Relaxed structures: InAl5Sb6

Biaxial strain was applied to InAl5Sb6 in the (10-10) plane. Positive strain is tensile. Indices refer to the conventional cell of the ordered crystal (P31m). On the hexagonal axes of the simpler crystal in which Al and In aren't told apart, (10-10) is of the type {11-20}. The atoms and the rest of the lattice relaxed, so that the only stress is the imposed one.

InAl5Sb6 (P31m), relaxed in AM05 (SIESTA):
{"group": "P31m", "cell": {"a": 7.634, "c": 7.25}, "sites": [["Al", "2b", "1/3", "2/3", 0.9966], ["Al", "3c", 0, 0.6628, 0.4977], ["In", "1a", 0, 0, 0.9963], ["Sb", "1a", 0, 0, 0.6051], ["Sb", "2b", "1/3", "2/3", 0.6254], ["Sb", "3c", 0, 0.6518, 0.1272]]}

InAl5Sb6 (P31m), -2.4% biaxial strain in the (10-10) plane, relaxed in PBE (VASP):
{"group": "Cm", "cell": {"a": 7.501, "b": 13.543, "c": 7.131, "beta": 90.0}, "sites": [["Al", "2a", 0.3355, 0, 0.5007], ["Al", "4b", 0.0015, 0.3336, 0.0018], ["Al", "4b", 0.3294, 0.3314, 0.5006], ["In", "2a", 0.0018, 0, 0.0025], ["Sb", "2a", 0.3562, 0, 0.8738], ["Sb", "2a", 0.4933, 0.5, 0.3979], ["Sb", "4b", 0.3323, 0.3258, 0.8742], ["Sb", "4b", 0.4933, 0.1666, 0.3758]]}

InAl5Sb6 (P31m), -2.4% biaxial strain in the (10-10) plane, relaxed in AM05 (SIESTA):
{"group": "Cm", "cell": {"a": 7.451, "b": 13.457, "c": 7.076, "beta": 90.0}, "sites": [["Al", "2a", 0.335, 0, 0.5005], ["Al", "4b", 0.0018, 0.3336, 0.002], ["Al", "4b", 0.3293, 0.3316, 0.5004], ["In", "2a", 0.0021, 0, 0.0019], ["Sb", "2a", 0.356, 0, 0.8741], ["Sb", "2a", 0.4929, 0.5, 0.397], ["Sb", "4b", 0.333, 0.326, 0.8745], ["Sb", "4b", 0.4928, 0.1666, 0.3764]]}

InAl5Sb6 (P31m), -1.2% biaxial strain in the (10-10) plane, relaxed in PBE (VASP):
{"group": "Cm", "cell": {"a": 7.593, "b": 13.42, "c": 7.219, "beta": 90.0}, "sites": [["Al", "2a", 0.3368, 0, 0.5017], ["Al", "4b", 0.0005, 0.3335, 0.0025], ["Al", "4b", 0.3307, 0.3313, 0.5016], ["In", "2a", 0.0005, 0, 0.0035], ["Sb", "2a", 0.3519, 0, 0.8732], ["Sb", "2a", 0.4972, 0.5, 0.3968], ["Sb", "4b", 0.3285, 0.3256, 0.8733], ["Sb", "4b", 0.4972, 0.1666, 0.3749]]}

InAl5Sb6 (P31m), -1.2% biaxial strain in the (10-10) plane, relaxed in AM05 (SIESTA):
{"group": "Cm", "cell": {"a": 7.543, "b": 13.332, "c": 7.163, "beta": 90.0}, "sites": [["Al", "2a", 0.3365, 0, 0.5015], ["Al", "4b", 0.0005, 0.3335, 0.0028], ["Al", "4b", 0.3308, 0.3315, 0.5014], ["In", "2a", 0.0006, 0, 0.0029], ["Sb", "2a", 0.3514, 0, 0.8734], ["Sb", "2a", 0.497, 0.5, 0.3959], ["Sb", "4b", 0.3289, 0.3259, 0.8736], ["Sb", "4b", 0.497, 0.1666, 0.3754]]}

InAl5Sb6 (P31m), +1.2% biaxial strain in the (10-10) plane, relaxed in PBE (VASP):
{"group": "Cm", "cell": {"a": 7.778, "b": 13.219, "c": 7.394, "beta": 90.0}, "sites": [["Al", "2a", 0.3377, 0, 0.4969], ["Al", "4b", 0.3314, 0.3312, 0.4968], ["Al", "4b", 0.4999, 0.1668, 0.9965], ["In", "2a", 0, 0, 0.995], ["Sb", "2a", 0.0021, 0, 0.6048], ["Sb", "2a", 0.3466, 0, 0.1279], ["Sb", "4b", 0.002, 0.3333, 0.6264], ["Sb", "4b", 0.3235, 0.3256, 0.128]]}

InAl5Sb6 (P31m), +1.2% biaxial strain in the (10-10) plane, relaxed in AM05 (SIESTA):
{"group": "Cm", "cell": {"a": 7.726, "b": 13.127, "c": 7.337, "beta": 90.0}, "sites": [["Al", "2a", 0.3375, 0, 0.503], ["Al", "4b", 0.3316, 0.3313, 0.5031], ["Al", "4b", 0.4999, 0.1668, 0.0038], ["In", "2a", 0.5, 0.5, 0.0046], ["Sb", "2a", 0.0022, 0, 0.3942], ["Sb", "2a", 0.3458, 0, 0.8723], ["Sb", "4b", 0.0022, 0.3333, 0.3739], ["Sb", "4b", 0.3237, 0.3259, 0.8722]]}

InAl5Sb6 (P31m), +2.4% biaxial strain in the (10-10) plane, relaxed in PBE (VASP):
{"group": "Cm", "cell": {"a": 7.87, "b": 13.137, "c": 7.482, "beta": 90.0}, "sites": [["Al", "2a", 0.3379, 0, 0.4963], ["Al", "4b", 0.3314, 0.3311, 0.4962], ["Al", "4b", 0.4999, 0.167, 0.9962], ["In", "2a", 0.0001, 0, 0.9943], ["Sb", "2a", 0.0038, 0, 0.6053], ["Sb", "2a", 0.3448, 0, 0.1283], ["Sb", "4b", 0.0037, 0.3332, 0.627], ["Sb", "4b", 0.3217, 0.3255, 0.1285]]}

InAl5Sb6 (P31m), +2.4% biaxial strain in the (10-10) plane, relaxed in AM05 (SIESTA):
{"group": "Cm", "cell": {"a": 7.818, "b": 13.042, "c": 7.424, "beta": 90.0}, "sites": [["Al", "2a", 0.3375, 0, 0.4964], ["Al", "4b", 0.3315, 0.3313, 0.4963], ["Al", "4b", 0.5, 0.1669, 0.9959], ["In", "2a", 0.0001, 0, 0.9948], ["Sb", "2a", 0.0039, 0, 0.6065], ["Sb", "2a", 0.344, 0, 0.1282], ["Sb", "4b", 0.0039, 0.3332, 0.6266], ["Sb", "4b", 0.3219, 0.3259, 0.1283]]}

InAl5Sb6 (P31m), +2.4% biaxial strain in the (10-10) plane, other dimensions held, relaxed in PBE (VASP):
{"group": "Cm", "cell": {"a": 7.87, "b": 13.312, "c": 7.482, "beta": 90.0}, "sites": [["Al", "2a", 0.3378, 0, 0.4967], ["Al", "4b", 0.3314, 0.3312, 0.4966], ["Al", "4b", 0.4999, 0.1668, 0.9967], ["In", "2a", 0.5, 0.5, 0.995], ["Sb", "2a", 0.0024, 0, 0.605], ["Sb", "2a", 0.3462, 0, 0.1278], ["Sb", "4b", 0.0024, 0.3333, 0.6265], ["Sb", "4b", 0.3231, 0.3256, 0.1279]]}

InAl5Sb6 (P31m), +2.4% biaxial strain in the (10-10) plane, other dimensions held, relaxed in AM05 (SIESTA):
{"group": "Cm", "cell": {"a": 7.818, "b": 13.223, "c": 7.424, "beta": 90.0}, "sites": [["Al", "2a", 0.3374, 0, 0.4968], ["Al", "4b", 0.3316, 0.3313, 0.4967], ["Al", "4b", 0.4999, 0.1668, 0.9964], ["In", "2a", 0.5, 0.5, 0.9955], ["Sb", "2a", 0.0024, 0, 0.6061], ["Sb", "2a", 0.3454, 0, 0.1277], ["Sb", "4b", 0.0024, 0.3333, 0.6261], ["Sb", "4b", 0.3234, 0.3259, 0.1278]]}
